Relaxed structures: Ag2AlGaO4

In Ag2AlGaO4, every Ag atom was replaced by Cu or Au. Each began in the structure of Ag2AlGaO4, and the atoms and the lattice relaxed within its symmetry.

Ag2AlGaO4 (R-3m), relaxed in HSE06 (our DFT code):
{"group": "R-3m", "cell": {"a": 2.942, "c": 36.917}, "sites": [["Ag", "6c", 0, 0, 0.251], ["Al", "3a", 0, 0, 0], ["Ga", "3b", 0, 0, 0.5], ["O", "6c", 0, 0, 0.1942], ["O", "6c", 0, 0, 0.3079]]}

Ag2AlGaO4 (R-3m), relaxed in PBEsol (our DFT code):
{"group": "R-3m", "cell": {"a": 2.932, "c": 36.835}, "sites": [["Ag", "6c", 0, 0, 0.251], ["Al", "3a", 0, 0, 0], ["Ga", "3b", 0, 0, 0.5], ["O", "6c", 0, 0, 0.1945], ["O", "6c", 0, 0, 0.3077]]}

Ag2AlGaO4 (R-3m), relaxed in r2SCAN (our DFT code):
{"group": "R-3m", "cell": {"a": 2.931, "c": 37.046}, "sites": [["Ag", "6c", 0, 0, 0.249], ["Al", "3b", 0, 0, 0.5], ["Ga", "3a", 0, 0, 0], ["O", "6c", 0, 0, 0.1921], ["O", "6c", 0, 0, 0.3058]]}

Ag2AlGaO4 (R-3m), relaxed in LDA (VASP):
{"group": "R-3m", "cell": {"a": 2.904, "c": 36.461}, "sites": [["Ag", "6c", 0, 0, 0.251], ["Al", "3a", 0, 0, 0], ["Ga", "3b", 0, 0, 0.5], ["O", "6c", 0, 0, 0.1946], ["O", "6c", 0, 0, 0.3076]]}

Ag2AlGaO4 (R-3m), relaxed in GAM (VASP):
{"group": "R-3m", "cell": {"a": 3.012, "c": 37.842}, "sites": [["Ag", "6c", 0, 0, 0.2488], ["Al", "3b", 0, 0, 0.5], ["Ga", "3a", 0, 0, 0], ["O", "6c", 0, 0, 0.1914], ["O", "6c", 0, 0, 0.3061]]}

Ag2AlGaO4 (R-3m), relaxed in r2SCAN+D3(BJ)-ATM (our DFT code):
{"group": "R-3m", "cell": {"a": 2.923, "c": 36.988}, "sites": [["Ag", "6c", 0, 0, 0.251], ["Al", "3a", 0, 0, 0], ["Ga", "3b", 0, 0, 0.5], ["O", "6c", 0, 0, 0.1943], ["O", "6c", 0, 0, 0.3079]]}

Ag2AlGaO4 (R-3m), relaxed in HSE12s (our DFT code):
{"group": "R-3m", "cell": {"a": 2.928, "c": 36.778}, "sites": [["Ag", "6c", 0, 0, 0.251], ["Al", "3a", 0, 0, 0], ["Ga", "3b", 0, 0, 0.5], ["O", "6c", 0, 0, 0.1941], ["O", "6c", 0, 0, 0.3079]]}

Cu2AlGaO4 (R-3m), relaxed in PBEsol (our DFT code):
{"group": "R-3m", "cell": {"a": 2.909, "c": 34.046}, "sites": [["Al", "3b", 0, 0, 0.5], ["Cu", "6c", 0, 0, 0.2488], ["Ga", "3a", 0, 0, 0], ["O", "6c", 0, 0, 0.1945], ["O", "6c", 0, 0, 0.303]]}

Cu2AlGaO4 (R-3m), relaxed in r2SCAN (our DFT code):
{"group": "R-3m", "cell": {"a": 2.905, "c": 34.126}, "sites": [["Al", "3b", 0, 0, 0.5], ["Cu", "6c", 0, 0, 0.2489], ["Ga", "3a", 0, 0, 0], ["O", "6c", 0, 0, 0.1944], ["O", "6c", 0, 0, 0.3032]]}

Cu2AlGaO4 (R-3m), relaxed in GAM (VASP):
{"group": "R-3m", "cell": {"a": 2.982, "c": 34.841}, "sites": [["Al", "3a", 0, 0, 0], ["Cu", "6c", 0, 0, 0.2514], ["Ga", "3b", 0, 0, 0.5], ["O", "6c", 0, 0, 0.1966], ["O", "6c", 0, 0, 0.3063]]}

Cu2AlGaO4 (R-3m), relaxed in r2SCAN+D3(BJ)-ATM (our DFT code):
{"group": "R-3m", "cell": {"a": 2.896, "c": 34.085}, "sites": [["Al", "3a", 0, 0, 0], ["Cu", "6c", 0, 0, 0.2511], ["Ga", "3b", 0, 0, 0.5], ["O", "6c", 0, 0, 0.1969], ["O", "6c", 0, 0, 0.3055]]}

Cu2AlGaO4 (R-3m), relaxed in HSE12s (our DFT code):
{"group": "R-3m", "cell": {"a": 2.904, "c": 33.964}, "sites": [["Al", "3b", 0, 0, 0.5], ["Cu", "6c", 0, 0, 0.2489], ["Ga", "3a", 0, 0, 0], ["O", "6c", 0, 0, 0.1943], ["O", "6c", 0, 0, 0.3034]]}

Au2AlGaO4 (R-3m), relaxed in LDA (VASP):
{"group": "R-3m", "cell": {"a": 2.921, "c": 36.466}, "sites": [["Al", "3b", 0, 0, 0.5], ["Au", "6c", 0, 0, 0.249], ["Ga", "3a", 0, 0, 0], ["O", "6c", 0, 0, 0.1921], ["O", "6c", 0, 0, 0.3057]]}

Au2AlGaO4 (R-3m), relaxed in GAM (VASP):
{"group": "R-3m", "cell": {"a": 3.027, "c": 37.601}, "sites": [["Al", "3b", 0, 0, 0.5], ["Au", "6c", 0, 0, 0.2488], ["Ga", "3a", 0, 0, 0], ["O", "6c", 0, 0, 0.1912], ["O", "6c", 0, 0, 0.3062]]}

Au2AlGaO4 (R-3m), relaxed in r2SCAN+D3(BJ)-ATM (our DFT code):
{"group": "R-3m", "cell": {"a": 2.943, "c": 36.798}, "sites": [["Al", "3a", 0, 0, 0], ["Au", "6c", 0, 0, 0.251], ["Ga", "3b", 0, 0, 0.5], ["O", "6c", 0, 0, 0.194], ["O", "6c", 0, 0, 0.3081]]}

Au2AlGaO4 (R-3m), relaxed in HSE12s (our DFT code):
{"group": "R-3m", "cell": {"a": 2.948, "c": 36.442}, "sites": [["Al", "3a", 0, 0, 0], ["Au", "6c", 0, 0, 0.251], ["Ga", "3b", 0, 0, 0.5], ["O", "6c", 0, 0, 0.194], ["O", "6c", 0, 0, 0.308]]}

Au2AlGaO4 (R-3m), held on the lattice of Ag2AlGaO4, relaxed in HSE06 (our DFT code):
{"group": "R-3m", "cell": {"a": 2.942, "c": 36.917}, "sites": [["Al", "3a", 0, 0, 0], ["Au", "6c", 0, 0, 0.251], ["Ga", "3b", 0, 0, 0.5], ["O", "6c", 0, 0, 0.1942], ["O", "6c", 0, 0, 0.3079]]}

Au2AlGaO4 (R-3m), held on the lattice of Ag2AlGaO4, relaxed in PBEsol (our DFT code):
{"group": "R-3m", "cell": {"a": 2.932, "c": 36.835}, "sites": [["Al", "3a", 0, 0, 0], ["Au", "6c", 0, 0, 0.251], ["Ga", "3b", 0, 0, 0.5], ["O", "6c", 0, 0, 0.1944], ["O", "6c", 0, 0, 0.3079]]}

Au2AlGaO4 (R-3m), held on the lattice of Ag2AlGaO4, relaxed in r2SCAN (our DFT code):
{"group": "R-3m", "cell": {"a": 2.931, "c": 37.045}, "sites": [["Al", "3a", 0, 0, 0], ["Au", "6c", 0, 0, 0.251], ["Ga", "3b", 0, 0, 0.5], ["O", "6c", 0, 0, 0.1941], ["O", "6c", 0, 0, 0.308]]}

Au2AlGaO4 (R-3m), held on the lattice of Ag2AlGaO4, relaxed in GAM (VASP):
{"group": "R-3m", "cell": {"a": 3.012, "c": 37.843}, "sites": [["Al", "3a", 0, 0, 0], ["Au", "6c", 0, 0, 0.2512], ["Ga", "3b", 0, 0, 0.5], ["O", "6c", 0, 0, 0.1938], ["O", "6c", 0, 0, 0.3087]]}

Au2AlGaO4 (R-3m), held on the lattice of Ag2AlGaO4, relaxed in r2SCAN+D3(BJ)-ATM (our DFT code):
{"group": "R-3m", "cell": {"a": 2.923, "c": 36.988}, "sites": [["Al", "3a", 0, 0, 0], ["Au", "6c", 0, 0, 0.251], ["Ga", "3b", 0, 0, 0.5], ["O", "6c", 0, 0, 0.1941], ["O", "6c", 0, 0, 0.308]]}

Au2AlGaO4 (R-3m), held on the lattice of Ag2AlGaO4, relaxed in HSE12s (our DFT code):
{"group": "R-3m", "cell": {"a": 2.928, "c": 36.776}, "sites": [["Al", "3a", 0, 0, 0], ["Au", "6c", 0, 0, 0.251], ["Ga", "3b", 0, 0, 0.5], ["O", "6c", 0, 0, 0.1941], ["O", "6c", 0, 0, 0.3079]]}
